Relaxed structures: BaVSn2F8

Films of BaVSn2F8 were cut with (010) or (110) faces. Each has the bulk's composition, and bare surfaces. Indices refer to the conventional cell of the ordered crystal (P-1). The in-plane lattice was held at the bulk's, and all atoms relaxed.

BaVSn2F8 (P-1), spin-polarized, relaxed in PBEsol:
{"group": "P-1", "cell": {"a": 4.838, "b": 5.538, "c": 7.173, "alpha": 92.97, "beta": 91.09, "gamma": 94.85}, "sites": [["Ba", "1a", 0, 0, 0], ["F", "2i", 0.1313, 0.2573, 0.7114], ["F", "2i", 0.1456, 0.7451, 0.6668], ["F", "2i", 0.316, 0.0611, 0.323], ["F", "2i", 0.4356, 0.725, 0.9867], ["Sn", "2i", 0.4976, 0.5451, 0.7196], ["V", "1b", 0, 0, 0.5]]}

The (010) surface of BaVSn2F8 (P-1), 11.0 Å film, spin-polarized, relaxed in r2SCAN:
24
Lattice="7.2678 -0.0115 0 -0.1011 4.9067 0 0 0 23.5204" pbc="T T F"
Sn 4.24 2.19 6.903
F 6.268 2.568 6.965
F 4.783 0.296 7.721
F 2.168 3.791 7.751
Ba 7.114 4.276 8.802
F 4.492 2.782 8.876
V 3.357 4.477 9.223
F 2.035 1.074 9.363
F 5.119 0.029 10.469
F 7.015 2.19 10.485
F 2.016 3.613 10.539
Sn 1.516 1.824 11.56
Sn 4.778 1.615 11.961
F 6.547 1.238 13.035
F 4.177 4.733 12.982
F 1.174 3.41 13.051
F 4.259 2.365 14.158
V 2.836 3.868 14.298
F 1.802 0.657 14.644
Ba 6.347 4.058 14.719
F 1.511 3.143 15.799
F 4.025 4.555 15.769
F 0.026 0.871 16.555
Sn 2.054 1.249 16.617

The (010) surface of BaVSn2F8 (P-1), 11.0 Å film, spin-polarized, relaxed in PBEsol:
24
Lattice="7.1738 0.0003 0 -0.092 4.8375 0 0 0 23.5204" pbc="T T F"
Sn 4.011 2.178 6.943
F 6.054 2.592 6.927
F 4.658 0.257 7.719
F 2.102 3.725 7.74
Ba 6.931 4.163 8.79
F 4.342 2.766 8.944
V 3.234 4.464 9.212
F 1.866 1.058 9.272
F 4.97 0.047 10.425
F 6.813 2.213 10.517
F 1.924 3.616 10.518
Sn 1.478 1.764 11.566
Sn 4.74 1.637 11.955
F 6.578 1.188 13.004
F 4.202 4.622 13.003
F 1.248 3.354 13.096
F 4.352 2.343 14.248
V 2.892 3.774 14.309
F 1.876 0.635 14.577
Ba 6.369 4.075 14.73
F 1.559 3.143 15.802
F 4.024 4.513 15.781
F 0.164 0.809 16.594
Sn 2.207 1.223 16.577

The (110) surface of BaVSn2F8 (P-1), 10.4 Å film, spin-polarized, relaxed in r2SCAN:
36
Lattice="7.7025 -0.0749 0 -0.2547 7.2637 0 0 0 22.6654" pbc="T T F"
F 3.771 1.939 6.541
F 5.152 4.693 6.684
F 2.652 4.585 7.379
V 4.301 3.339 7.729
Sn 0.216 1.361 7.849
Ba 4.109 6.929 7.836
Sn 0.631 4.862 7.905
F 5.916 2.117 8.045
F 1.522 6.843 8.56
F 6.563 7.041 8.921
F 3.511 2.127 9.139
F 4.699 4.659 9.245
F 0.437 1.839 9.915
F 1.439 4.595 9.875
F 3.425 7.055 10.653
F 6.84 4.402 10.983
Sn 4.53 1.649 11.132
V 0.835 3.262 11.333
Ba 0.708 6.894 11.333
Sn 4.842 4.8 11.533
F 2.532 2.048 11.682
F 5.692 6.658 12.012
F 0.231 1.93 12.791
F 1.233 4.685 12.751
F 4.673 1.791 13.42
F 5.861 4.322 13.527
F 2.555 6.672 13.745
F -0.107 6.945 14.105
F 3.456 4.332 14.62
Sn 1.039 1.662 14.76
Sn 1.453 5.164 14.816
Ba 5.009 6.784 14.83
V 5.071 3.111 14.936
F 6.721 1.864 15.286
F 4.22 1.756 15.981
F 5.602 4.51 16.125

The (110) surface of BaVSn2F8 (P-1), 10.4 Å film, spin-polarized, relaxed in PBEsol:
36
Lattice="7.6572 0.0008 0 -0.1827 7.1715 0 0 0 22.6654" pbc="T T F"
F 3.742 1.918 6.527
F 5.182 4.645 6.696
F 2.68 4.553 7.335
V 4.291 3.301 7.709
Sn 0.267 1.303 7.838
Sn 0.635 4.805 7.889
Ba 4.167 6.851 7.852
F 5.882 2.097 8.004
F 1.612 6.798 8.581
F 6.615 6.956 8.945
F 3.527 2.093 9.112
F 4.679 4.591 9.236
F 0.416 1.841 9.945
F 1.462 4.506 9.88
F 3.484 6.93 10.649
F 6.857 4.421 10.998
Sn 4.553 1.643 11.129
V 0.862 3.23 11.333
Ba 0.77 6.816 11.333
Sn 4.828 4.818 11.537
F 2.524 2.04 11.667
F 5.714 6.702 12.016
F 1.307 4.619 12.72
F 0.261 1.954 12.785
F 4.701 1.87 13.43
F 5.854 4.368 13.553
F 2.583 6.676 13.721
F -0.071 6.833 14.084
F 3.498 4.363 14.662
Sn 1.089 1.655 14.776
Sn 1.457 5.156 14.828
Ba 5.031 6.782 14.813
V 5.09 3.16 14.956
F 6.701 1.908 15.331
F 4.198 1.815 15.969
F 5.639 4.543 16.138
